Computed properties of ZrSnGe2O8 (Immm)

ZrSnGe2O8 was derived from SnGeO4 (Cmmm; itself made from SnO2 by substitution) by replacing 50% of the Sn by Si in an ordered pattern, then replacing Si by Zr.

Method
GPAW relaxed the cell in PBEsol, with GPAW's PBE PAW data sets, plane waves to 800 eV, Gaussian smearing of 0.02 eV. That geometry also served for the hybrid HSE06 (our DFT code). A copy was also relaxed with the machine-learned potential MACE-MPA-0.

Computing times, on virtual CPUs of a shared Intel Xeon (Granite Rapids) server
Method | k-points | One run
PBEsol (GPAW) | 6×6×6 | not given
r2SCAN (our DFT code) | 6×6×6 | 36 s on 1 CPU
HSE06 (our DFT code) | 4×4×4 | 4.1 min on 1 CPU
MACE-MPA-0 | n/a | under 1 s on 1 CPU
One run is the wall time to compute the 12-atom cell from scratch, at fixed geometry with those k-points, plus any analysis of its bands, orbitals and charges, which differs between methods.

Structure
The crystal is orthorhombic (Immm). Its primitive cell in extended XYZ format, in Å:
12
Lattice="3.3077 -3.2568 3.0517 3.3077 3.2568 3.0517 -3.3077 3.2568 3.0517" pbc="T T T"
O 1.219 0 1.526
O 1.215 0 4.578
O 2.089 3.257 4.578
O 2.093 3.257 7.629
O 0 1.891 3.046
O 3.308 -1.366 3.057
O 3.308 1.366 6.098
O 3.308 1.366 3.057
Ge 0 0 0.021
Ge 0 0 3.031
Zr 0 3.257 4.578
Sn 3.308 0 4.578

Zr has 6 O at 2.05 to 2.09 Å; Sn has 6 O at 2.04 to 2.09 Å; Ge has 6 O at 1.89 to 1.97 Å.

Properties
Property | Method and value
Band gap (eV) | PBEsol gives 1.64, HSE06 gives 3.46
Formation energy (eV/atom) | PBEsol gives −2.116, MACE-MPA-0 gives −2.139
Volume per atom (Å³) | PBEsol gives 10.96, MACE-MPA-0 gives 11.34
Bulk modulus (GPa) | MACE-MPA-0 gives 189

In PBEsol the gap is direct; the valence edge is mainly O p. The force field rigid-ion Morse disagrees on the bulk modulus, giving 261 GPa.

Stability
At 0 K, PBEsol in our DFT code finds no imaginary vibration at the zone centre.